Relaxed structures: Sc4PtCu2Al

Films of Sc4PtCu2Al with (11-20) faces were cut to different thicknesses. Each has the bulk's composition, and bare surfaces. Indices refer to the conventional cell of the ordered crystal (R-3m). The in-plane lattice was held at the bulk's, and all atoms relaxed.

Sc4PtCu2Al (R-3m), relaxed in PBEsol:
{"group": "R-3m", "cell": {"a": 4.601, "c": 22.758}, "sites": [["Al", "3b", 0, 0, 0.5], ["Cu", "6c", 0, 0, 0.2393], ["Pt", "3a", 0, 0, 0], ["Sc", "6c", 0, 0, 0.1202], ["Sc", "6c", 0, 0, 0.3721]]}

The (11-20) surface of Sc4PtCu2Al (R-3m), 4.6 Å film, relaxed in r2SCAN:
16
Lattice="8.098 -0.0033 0 -2.6559 7.5859 0 0 0 15.3003" pbc="T T F"
Sc 4.229 3.096 6.174
Sc 1.213 4.487 6.174
Sc 6.756 1.071 6.471
Sc -1.314 6.511 6.471
Al 4.049 -0.002 6.701
Pt -1.328 3.793 6.85
Cu 1.765 1.793 6.875
Cu 3.677 5.789 6.875
Cu 5.005 1.996 8.425
Cu 0.437 5.586 8.425
Pt 0 0 8.451
Al 2.721 3.791 8.599
Sc 0.014 2.718 8.829
Sc 5.428 4.864 8.829
Sc 2.541 0.694 9.126
Sc 2.901 6.889 9.126

The (11-20) surface of Sc4PtCu2Al (R-3m), 4.6 Å film, relaxed in PBEsol:
16
Lattice="8.0375 -0.0002 0 -2.6331 7.5208 0 0 0 15.3003" pbc="T T F"
Sc 4.195 3.063 6.189
Sc 1.21 4.458 6.189
Sc 6.712 1.063 6.465
Sc -1.308 6.457 6.465
Al 4.019 0 6.706
Cu 1.729 1.78 6.891
Pt -1.317 3.76 6.853
Cu 3.676 5.74 6.891
Pt 0 0 8.447
Cu 4.992 1.98 8.41
Cu 0.412 5.541 8.41
Al 2.702 3.76 8.594
Sc 0.009 2.697 8.835
Sc 5.396 4.824 8.835
Sc 2.526 0.697 9.111
Sc 2.878 6.823 9.111

The (11-20) surface of Sc4PtCu2Al (R-3m), 6.9 Å film, relaxed in r2SCAN:
24
Lattice="8.098 -0.0033 0 -2.6559 7.5859 0 0 0 17.6005" pbc="T T F"
Al 4.049 -0.002 6.249
Sc 4.17 2.905 6.417
Sc 1.273 4.677 6.417
Sc 6.787 1.032 6.481
Sc -1.345 6.551 6.481
Cu 1.537 1.85 6.73
Cu 3.905 5.733 6.73
Pt -1.328 3.793 6.753
Pt 0 0 8.8
Sc 2.704 0.823 8.8
Cu 5.215 2.004 8.8
Sc -0.014 2.778 8.8
Al 2.721 3.791 8.8
Sc 5.456 4.804 8.8
Cu 0.227 5.579 8.8
Sc 2.738 6.76 8.8
Pt -1.328 3.793 10.847
Cu 1.537 1.85 10.871
Cu 3.905 5.733 10.871
Sc 6.787 1.032 11.12
Sc -1.345 6.551 11.12
Sc 4.17 2.905 11.184
Sc 1.273 4.677 11.184
Al 4.049 -0.002 11.352

The (11-20) surface of Sc4PtCu2Al (R-3m), 6.9 Å film, relaxed in PBEsol:
24
Lattice="8.0375 -0.0002 0 -2.6331 7.5208 0 0 0 17.6005" pbc="T T F"
Al 4.019 0 6.284
Sc 4.139 2.89 6.435
Sc 1.266 4.631 6.435
Sc 6.744 1.028 6.495
Sc -1.34 6.492 6.495
Cu 1.526 1.831 6.745
Cu 3.878 5.69 6.745
Pt -1.317 3.76 6.762
Pt 0 0 8.8
Sc 2.686 0.819 8.8
Cu 5.18 1.985 8.8
Sc -0.006 2.755 8.8
Al 2.702 3.76 8.8
Sc 5.411 4.766 8.8
Cu 0.225 5.535 8.8
Sc 2.718 6.702 8.8
Pt -1.317 3.76 10.839
Cu 1.526 1.831 10.855
Cu 3.878 5.69 10.855
Sc 6.744 1.028 11.105
Sc -1.34 6.492 11.105
Sc 4.139 2.89 11.166
Sc 1.266 4.631 11.166
Al 4.019 0 11.316

The (11-20) surface of Sc4PtCu2Al (R-3m), 9.2 Å film, relaxed in r2SCAN:
32
Lattice="8.098 -0.0033 0 -2.6559 7.5859 0 0 0 19.9008" pbc="T T F"
Sc 4.201 2.974 6.231
Sc 1.241 4.608 6.231
Sc 6.822 1.054 6.43
Sc -1.38 6.528 6.43
Al 4.049 -0.002 6.498
Cu 1.593 1.858 6.753
Pt -1.328 3.793 6.755
Cu 3.849 5.725 6.753
Cu 5.128 1.916 8.49
Al 2.721 3.791 8.527
Cu 0.314 5.666 8.49
Pt 0 0 8.586
Sc -0.033 2.794 8.83
Sc 5.475 4.789 8.83
Sc 2.627 0.859 8.932
Sc 2.816 6.723 8.932
Sc 4.144 2.93 10.968
Sc 1.299 4.652 10.968
Sc 6.803 0.996 11.071
Sc -1.36 6.587 11.071
Pt -1.328 3.793 11.315
Al 4.049 -0.002 11.374
Cu 1.642 1.873 11.411
Cu 3.8 5.709 11.411
Pt 0 0 13.146
Cu 5.177 1.932 13.148
Cu 0.265 5.651 13.148
Al 2.721 3.791 13.402
Sc -0.052 2.736 13.471
Sc 5.494 4.847 13.471
Sc 2.569 0.815 13.67
Sc 2.873 6.767 13.67

The (11-20) surface of Sc4PtCu2Al (R-3m), 9.2 Å film, relaxed in PBEsol:
32
Lattice="8.0375 -0.0002 0 -2.6331 7.5208 0 0 0 19.9008" pbc="T T F"
Sc 4.171 2.949 6.26
Sc 1.233 4.571 6.26
Sc 6.774 1.047 6.449
Sc -1.369 6.473 6.449
Al 4.019 0 6.53
Cu 1.573 1.841 6.786
Pt -1.317 3.76 6.779
Cu 3.831 5.68 6.786
Cu 5.101 1.903 8.502
Al 2.702 3.76 8.539
Cu 0.304 5.617 8.502
Pt 0 0 8.595
Sc -0.027 2.77 8.844
Sc 5.431 4.751 8.844
Sc 2.613 0.853 8.942
Sc 2.792 6.667 8.942
Sc 4.108 2.907 10.959
Sc 1.296 4.614 10.959
Sc 6.748 0.99 11.057
Sc -1.344 6.53 11.057
Pt -1.317 3.76 11.306
Al 4.019 0 11.362
Cu 1.62 1.857 11.399
Cu 3.784 5.664 11.399
Pt 0 0 13.122
Cu 5.147 1.919 13.115
Cu 0.257 5.601 13.115
Al 2.702 3.76 13.37
Sc -0.053 2.713 13.452
Sc 5.457 4.808 13.452
Sc 2.55 0.811 13.641
Sc 2.855 6.71 13.641

The (11-20) surface of Sc4PtCu2Al (R-3m), 11.5 Å film, relaxed in r2SCAN:
40
Lattice="8.098 -0.0033 0 -2.6559 7.5859 0 0 0 22.2011" pbc="T T F"
Al 4.049 -0.002 6.353
Sc 6.821 1.065 6.441
Sc 4.185 2.946 6.357
Sc 1.257 4.637 6.357
Sc -1.379 6.518 6.441
Cu 1.529 1.87 6.702
Cu 3.913 5.712 6.702
Pt -1.328 3.793 6.784
Pt 0 0 8.667
Cu 5.176 1.911 8.675
Al 2.721 3.791 8.71
Cu 0.267 5.671 8.675
Sc 2.634 0.861 8.793
Sc -0.027 2.789 8.85
Sc 5.469 4.794 8.85
Sc 2.808 6.722 8.793
Al 4.049 -0.002 11.101
Sc 6.813 0.929 11.101
Cu 1.643 1.969 11.101
Sc 4.158 2.868 11.101
Pt -1.328 3.793 11.101
Sc 1.284 4.715 11.101
Cu 3.799 5.614 11.101
Sc -1.371 6.653 11.101
Sc 2.634 0.861 13.408
Sc -0.027 2.789 13.351
Sc 5.469 4.794 13.351
Sc 2.808 6.722 13.408
Pt 0 0 13.534
Cu 5.176 1.911 13.526
Al 2.721 3.791 13.491
Cu 0.267 5.671 13.526
Pt -1.328 3.793 15.418
Cu 1.529 1.87 15.499
Cu 3.913 5.712 15.499
Al 4.049 -0.002 15.848
Sc 6.821 1.065 15.76
Sc 4.185 2.946 15.844
Sc 1.257 4.637 15.844
Sc -1.379 6.518 15.76

The (11-20) surface of Sc4PtCu2Al (R-3m), 11.5 Å film, relaxed in PBEsol:
40
Lattice="8.0375 -0.0002 0 -2.6331 7.5208 0 0 0 22.2011" pbc="T T F"
Al 4.019 0 6.403
Sc 4.155 2.924 6.389
Sc 1.25 4.596 6.389
Sc 6.773 1.057 6.473
Sc -1.369 6.464 6.473
Cu 1.513 1.855 6.743
Cu 3.891 5.666 6.743
Pt -1.317 3.76 6.811
Pt 0 0 8.685
Cu 5.14 1.898 8.683
Al 2.702 3.76 8.724
Cu 0.264 5.623 8.683
Sc 2.618 0.854 8.815
Sc 2.786 6.666 8.815
Sc -0.022 2.767 8.869
Sc 5.427 4.754 8.869
Al 4.019 0 11.101
Sc 6.758 0.928 11.101
Cu 1.626 1.944 11.101
Sc 4.121 2.847 11.101
Pt -1.317 3.76 11.101
Sc 1.283 4.674 11.101
Cu 3.778 5.577 11.101
Sc -1.354 6.592 11.101
Sc -0.022 2.767 13.332
Sc 5.427 4.754 13.332
Sc 2.618 0.854 13.386
Sc 2.786 6.666 13.386
Pt 0 0 13.517
Cu 5.14 1.898 13.518
Al 2.702 3.76 13.477
Cu 0.264 5.623 13.518
Pt -1.317 3.76 15.39
Cu 1.513 1.855 15.458
Cu 3.891 5.666 15.458
Sc 6.773 1.057 15.728
Sc -1.369 6.464 15.728
Al 4.019 0 15.798
Sc 4.155 2.924 15.812
Sc 1.25 4.596 15.812
